Pb2NbSnO6 (I4mm)

Pb2NbSnO6 was derived from Pb2TiSnO6 (I4mm; itself made from PbTiO3 by substitution) by replacing Ti by Nb.

How was it computed?
VASP relaxed the cell in PBEsol, with PBE PAW potentials (O, Nb_sv, Sn_d, Pb_d), a 520 eV cutoff, Gaussian smearing of 0.1 eV. A copy was also relaxed with the machine-learned potential SevenNet-0.

Computing times, on virtual CPUs of a shared server
Method | k-points | One run
PBEsol (VASP) | 7×7×7 | 3.4 min on 2 CPUs
SCAN (VASP) | 7×7×7 | 7.7 min on 2 CPUs
SevenNet-0 | n/a | under 1 s on 1 CPU
One run is the wall time to compute the 10-atom cell from scratch, at fixed geometry with those k-points, plus any analysis of its bands, orbitals and charges, which differs between methods.

A machine-learned potential finds that this structure, once disturbed, distorts and gains at least 49 meV per atom. The density of states is a broadened average over interpolated bands, and can be 20% or more from the value at the Fermi level itself.

What does the calculation predict?
Formation energy (eV/atom): PBEsol gives −1.761, SevenNet-0 gives −1.701
Volume per atom (Å³): PBEsol gives 14.90, SevenNet-0 gives 16.37
Density of states at E_F (states/eV per atom): PBEsol gives 0.47

It has no band gap in PBEsol, and the states at the Fermi level are mainly O p, Sn s and Nb d.

What is known of its stability?
At 0 K, SevenNet-0 finds it unstable, with imaginary vibration at the zone centre (down to 81i cm⁻¹).

Where are the atoms?
The crystal is tetragonal (I4mm). Its primitive cell in extended XYZ format, in Å:
10
Lattice="-2.795 -2.795 4.7698 2.795 2.795 4.7698 -2.795 2.795 -4.7698" pbc="T T T"
O -1.415 1.415 7.019
O -1.415 -1.415 7.019
O 0 0 4.488
O -1.38 1.38 2.249
O 1.415 1.415 7.019
O 0 0 0.294
Nb 0 0 2.667
Sn 0 0 7.801
Pb -2.795 0 0.708
Pb 0 2.795 0.708